Monoclinic HfZr6TiN8 from first principles

The starting structure is that of ZrN (Fm-3m), with 1/8 of the Zr replaced by Ti and 1/8 of the Zr replaced by Hf in one ordered arrangement.

The geometry is from r2SCAN (VASP, 520 eV cutoff) under symmetry constraints. Values from PBEsol (VASP) and the machine-learned potential SevenNet-l3i5 follow a separate relaxation.

Computing times, on virtual CPUs of a shared server
Method | k-points | One run
r2SCAN (VASP) | 6×10×3 | not given
r2SCAN (GPAW) | 6×10×3 | 19 min on 8 CPUs
PBEsol (VASP) | 6×10×3 | not given
r2SCAN+rVV10 (VASP) | 6×10×3 | not given
SevenNet-l3i5 | n/a | under 1 s on 1 CPU
One run is the wall time to compute the 16-atom cell from scratch, at fixed geometry with those k-points, plus any analysis of its bands, orbitals and charges, which differs between methods.

The density of states is a broadened average over interpolated bands, and can be 20% or more from the value at the Fermi level itself.

data_HfZr6TiN8
_symmetry_space_group_name_H-M 'P2/m'
_symmetry_Int_Tables_number 10
_cell_length_a 5.562
_cell_length_b 3.207
_cell_length_c 10.661
_cell_angle_alpha 90
_cell_angle_beta 99.92
_cell_angle_gamma 90
loop_
_atom_site_label
_atom_site_fract_x
_atom_site_fract_y
_atom_site_fract_z
N1 0.3772 0 0.1278
N2 0.3724 0.5 0.6176
N3 0.127 0 0.3839
N4 0.126 0.5 0.8732
Ti1 0 0.5 0.5
Zr1 0.2442 0 0.7441
Zr2 0.5 0.5 0
Zr3 0.2468 0.5 0.2522
Zr4 0 0 0
Hf1 0.5 0 0.5

At 0 K, SevenNet-l3i5 finds no imaginary vibration in a supercell of 32 atoms.

Method | Formation energy (eV/atom) | Volume per atom (Å³) | Bulk modulus (GPa) | Density of states within 0.4 eV of E_F (states/eV per atom)
r2SCAN | −1.974 | 11.71 | n/a | 0.33
PBEsol | −1.954 | 11.46 | n/a | 0.33
SevenNet-l3i5 | −1.718 | 11.90 | 243 | n/a

It has no band gap in r2SCAN, and the states at the Fermi level are mainly Zr d and Ti d.